Computed properties of Zr2AgIn (Pmmm)

Zr2AgIn was modelled from Zr2ZnIn (Pmmm) by replacing Zn by Ag.

How was it computed?
The geometry is from r2SCAN (our DFT code, 500 eV cutoff) under symmetry constraints. Values from the hybrid HSE06 (our DFT code) follow a separate relaxation.

Computing times, on virtual CPUs of a shared AMD EPYC server
Method | k-points | One run
r2SCAN (our DFT code) | 13×10×6 | 45 s on 1 CPU
LAK (VASP) | 13×10×6 | not given
HSE06 (our DFT code) | 11×8×5 | 43 s on 4 CPUs
HISS (our DFT code) | 11×8×5 | 50 s on 4 CPUs
One run is the wall time to compute the 4-atom cell from scratch, at fixed geometry with those k-points, plus any analysis of its bands, orbitals and charges, which differs between methods.

The plasma energy is the unscreened one, from the bands' slopes on the Fermi surface, which was sampled on a fine grid of its own, and not on the k-mesh. It is not the plasmon's energy, which is shifted by transitions between bands. Among metals that have been measured, Drude fits to optical data mostly come within 10% of such values for simple and noble metals. They are up to about 40% lower for transition metals and their compounds, and lower still for strongly correlated ones. The mean over directions is a root mean square. The resistivity is only the part that phonons cause in a perfect, ordered crystal, by the Boltzmann equation with harmonic phonons and no thermal expansion. In tests, half of 74 compounds measured 1.1 to 2 times r2SCAN's value, or 1.2 to 2.1 times PBEsol's, in part from their defects. A quarter measured more, carbides often several times as much, and a few about a third less than was computed. The mean over directions is the inverse of the mean conductivity, and is near a polycrystal's value. HSE06 tends to make a metal's bands too wide and its moments too large, so a GGA is often nearer to measurement.

What does the calculation predict?
Formation energy (eV/atom): r2SCAN gives −0.214, HSE06 gives −0.192
Volume per atom (Å³): r2SCAN gives 20.85, HSE06 gives 20.91
Resistivity from phonons at 300 K (mean over directions), in μΩ cm: r2SCAN gives 23.2
Drude plasma energy (mean over directions), in eV: r2SCAN gives 5.16

It has no band gap in r2SCAN, and the states at the Fermi level are mainly Zr d. It has none in HSE06 or HISS either. GAM in the program VASP disagrees on the formation energy, giving −0.062 eV/atom.

What is known of its stability?
At 0 K, r2SCAN finds no imaginary vibration in a supercell of 96 atoms, though the machine-learned potential PET-OMAD-S finds a vibration that is very soft or unstable.

Where are the atoms?
The crystal is orthorhombic (Pmmm). Its primitive cell in POSCAR format:
Zr2AgIn
1.0
3.2446 0 0
0 4.3261 0
0 0 5.9415
Ag Zr In
1 2 1
Direct
0.5 0.5 0
0 0 0.2463
0 0 0.7537
0.5 0.5 0.5